Relaxed structures: Zn2SnGeO6

In Zn2SnGeO6, every Ge atom was replaced by Si or Hf. Each began in the structure of Zn2SnGeO6, and the atoms and the lattice relaxed within its symmetry.

Zn2SnSiO6 (R3), held on the lattice of Zn2SnGeO6, relaxed in PBEsol (VASP):
{"group": "R3", "cell": {"a": 5.161, "c": 13.581}, "sites": [["O", "9b", 0.0147, 0.6294, 0.7348], ["O", "9b", 0.0615, 0.3739, 0.5789], ["Si", "3a", 0, 0, 0.9975], ["Sn", "3a", 0, 0, 0.5018], ["Zn", "3a", 0, 0, 0.2818], ["Zn", "3a", 0, 0, 0.7748]]}
